Relaxed structures: MoS3

Biaxial strain was applied to MoS3 in the (001) plane. Positive strain is tensile. The atoms and the rest of the lattice relaxed, so that the only stress is the imposed one.

MoS3 (Pnma), relaxed in r2SCAN+rVV10 (VASP):
{"group": "Pnma", "cell": {"a": 14.925, "b": 4.419, "c": 5.916}, "sites": [["Mo", "4c", 0.0989, 0.25, 0.139], ["S", "4c", 0.0616, 0.75, 0.0052], ["S", "4c", 0.093, 0.25, 0.4944], ["S", "4c", 0.2355, 0.25, 0.0437]]}

MoS3 (Pnma), -1.2% biaxial strain in the (001) plane, relaxed in r2SCAN+rVV10 (VASP):
{"group": "Pnma", "cell": {"a": 14.745, "b": 4.366, "c": 5.978}, "sites": [["Mo", "4c", 0.1001, 0.25, 0.1402], ["S", "4c", 0.0628, 0.75, 0.0006], ["S", "4c", 0.0924, 0.25, 0.4921], ["S", "4c", 0.2386, 0.25, 0.0485]]}

MoS3 (Pnma), -1.2% biaxial strain in the (001) plane, relaxed in rev-vdW-DF2 (VASP):
{"group": "Pnma", "cell": {"a": 14.155, "b": 4.39, "c": 6.054}, "sites": [["Mo", "4c", 0.1024, 0.25, 0.1419], ["S", "4c", 0.0652, 0.75, 0.0035], ["S", "4c", 0.0938, 0.25, 0.4925], ["S", "4c", 0.2474, 0.25, 0.0492]]}

MoS3 (Pnma), +1.2% biaxial strain in the (001) plane, relaxed in r2SCAN+rVV10 (VASP):
{"group": "Pnma", "cell": {"a": 15.104, "b": 4.472, "c": 5.867}, "sites": [["Mo", "4c", 0.0977, 0.25, 0.1378], ["S", "4c", 0.0605, 0.75, 0.0097], ["S", "4c", 0.0932, 0.25, 0.4959], ["S", "4c", 0.2325, 0.25, 0.0396]]}

MoS3 (Pnma), +1.2% biaxial strain in the (001) plane, relaxed in rev-vdW-DF2 (VASP):
{"group": "Pnma", "cell": {"a": 14.499, "b": 4.497, "c": 5.921}, "sites": [["Mo", "4c", 0.1001, 0.25, 0.1397], ["S", "4c", 0.0628, 0.75, 0.0129], ["S", "4c", 0.095, 0.25, 0.4975], ["S", "4c", 0.2413, 0.25, 0.0415]]}

MoS3 (Pnma), +2.4% biaxial strain in the (001) plane, relaxed in r2SCAN+rVV10 (VASP):
{"group": "Pnma", "cell": {"a": 15.283, "b": 4.525, "c": 5.833}, "sites": [["Mo", "4c", 0.0963, 0.25, 0.1363], ["S", "4c", 0.0595, 0.75, 0.0141], ["S", "4c", 0.0931, 0.25, 0.4962], ["S", "4c", 0.2294, 0.25, 0.0357]]}

MoS3 (Pnma), +2.4% biaxial strain in the (001) plane, relaxed in rev-vdW-DF2 (VASP):
{"group": "Pnma", "cell": {"a": 14.671, "b": 4.55, "c": 5.875}, "sites": [["Mo", "4c", 0.0988, 0.25, 0.1384], ["S", "4c", 0.0617, 0.75, 0.0175], ["S", "4c", 0.0949, 0.25, 0.4986], ["S", "4c", 0.2382, 0.25, 0.0383]]}

MoS3 (Pnma), +2.4% biaxial strain in the (001) plane, other dimensions held, relaxed in r2SCAN+rVV10 (VASP):
{"group": "Pnma", "cell": {"a": 15.283, "b": 4.525, "c": 5.915}, "sites": [["Mo", "4c", 0.096, 0.25, 0.136], ["S", "4c", 0.0592, 0.75, 0.0154], ["S", "4c", 0.093, 0.25, 0.4913], ["S", "4c", 0.2288, 0.25, 0.0352]]}

MoS3 (Pnma), +2.4% biaxial strain in the (001) plane, other dimensions held, relaxed in rev-vdW-DF2 (VASP):
{"group": "Pnma", "cell": {"a": 14.671, "b": 4.55, "c": 5.978}, "sites": [["Mo", "4c", 0.0984, 0.25, 0.1382], ["S", "4c", 0.0613, 0.75, 0.0194], ["S", "4c", 0.0947, 0.25, 0.4924], ["S", "4c", 0.2376, 0.25, 0.0386]]}
